Relaxed structures: WMoO6

Biaxial strain was applied to WMoO6 in the (001) plane. Positive strain is tensile. Indices refer to the conventional cell of the ordered crystal (Imma). On the tetragonal axes of the simpler crystal in which Mo and W aren't told apart, (001) is of the type {001}. The atoms and the rest of the lattice relaxed, so that the only stress is the imposed one.

WMoO6 (Imma), -1.5% biaxial strain in the (001) plane, relaxed in r2SCAN (VASP):
{"group": "Imma", "cell": {"a": 7.374, "b": 7.375, "c": 8.198}, "sites": [["Mo", "4e", 0, 0.25, 0.044], ["O", "4a", 0, 0, 0], ["O", "4b", 0, 0, 0.5], ["O", "4e", 0, 0.25, 0.2528], ["O", "4e", 0, 0.25, 0.7554], ["O", "8i", 0.2497, 0.25, 0.0016], ["W", "4e", 0, 0.25, 0.5441]]}

WMoO6 (Imma), -1.5% biaxial strain in the (001) plane, relaxed in PBEsol (VASP):
{"group": "Imma", "cell": {"a": 7.386, "b": 7.387, "c": 8.068}, "sites": [["Mo", "4e", 0, 0.25, 0.0418], ["O", "4a", 0, 0, 0], ["O", "4b", 0, 0, 0.5], ["O", "4e", 0, 0.25, 0.2553], ["O", "4e", 0, 0.25, 0.7576], ["O", "8i", 0.2494, 0.25, 0.0016], ["W", "4e", 0, 0.25, 0.5415]]}

WMoO6 (Imma), +1.5% biaxial strain in the (001) plane, relaxed in r2SCAN (VASP):
{"group": "Imma", "cell": {"a": 7.599, "b": 7.599, "c": 7.927}, "sites": [["Mo", "4e", 0, 0.25, 0.0329], ["O", "4a", 0, 0, 0], ["O", "4b", 0, 0, 0.5], ["O", "4e", 0, 0.25, 0.2507], ["O", "4e", 0, 0.25, 0.7523], ["O", "8i", 0.2497, 0.25, 0.0017], ["W", "4e", 0, 0.25, 0.5322]]}

WMoO6 (Imma), +1.5% biaxial strain in the (001) plane, relaxed in PBEsol (VASP):
{"group": "Imma", "cell": {"a": 7.611, "b": 7.612, "c": 7.838}, "sites": [["Mo", "4e", 0, 0.25, 0.0299], ["O", "4a", 0, 0, 0], ["O", "4b", 0, 0, 0.5], ["O", "4e", 0, 0.25, 0.252], ["O", "4e", 0, 0.25, 0.7536], ["O", "8i", 0.2495, 0.25, 0.0016], ["W", "4e", 0, 0.25, 0.5291]]}

WMoO6 (Imma), +3% biaxial strain in the (001) plane, relaxed in r2SCAN (VASP):
{"group": "Imma", "cell": {"a": 7.711, "b": 7.712, "c": 7.842}, "sites": [["Mo", "4e", 0, 0.25, 0.0282], ["O", "4a", 0, 0, 0], ["O", "4b", 0, 0, 0.5], ["O", "4e", 0, 0.25, 0.2492], ["O", "4e", 0, 0.25, 0.7508], ["O", "8i", 0.25, 0.25, 0.0017], ["W", "4e", 0, 0.25, 0.5275]]}

WMoO6 (Imma), +3% biaxial strain in the (001) plane, relaxed in PBEsol (VASP):
{"group": "Imma", "cell": {"a": 7.724, "b": 7.725, "c": 7.762}, "sites": [["Mo", "4e", 0, 0.25, 0.0248], ["O", "4a", 0, 0, 0], ["O", "4b", 0, 0, 0.5], ["O", "4e", 0, 0.25, 0.2503], ["O", "4e", 0, 0.25, 0.7521], ["O", "8i", 0.2498, 0.25, 0.0015], ["W", "4e", 0, 0.25, 0.5242]]}

WMoO6 (Imma), +3% biaxial strain in the (001) plane, other dimensions held, relaxed in r2SCAN (VASP):
{"group": "Imma", "cell": {"a": 7.711, "b": 7.712, "c": 8.039}, "sites": [["Mo", "4e", 0, 0.25, 0.0311], ["O", "4a", 0, 0, 0], ["O", "4b", 0, 0, 0.5], ["O", "4e", 0, 0.25, 0.2454], ["O", "4e", 0, 0.25, 0.7472], ["O", "8i", 0.2499, 0.25, 0.4982], ["W", "4e", 0, 0.25, 0.5305]]}

WMoO6 (Imma), +3% biaxial strain in the (001) plane, other dimensions held, relaxed in PBEsol (VASP):
{"group": "Imma", "cell": {"a": 7.724, "b": 7.725, "c": 7.935}, "sites": [["Mo", "4e", 0, 0.25, 0.0282], ["O", "4a", 0, 0, 0], ["O", "4b", 0, 0, 0.5], ["O", "4e", 0, 0.25, 0.2473], ["O", "4e", 0, 0.25, 0.749], ["O", "8i", 0.2498, 0.25, 0.0016], ["W", "4e", 0, 0.25, 0.5274]]}
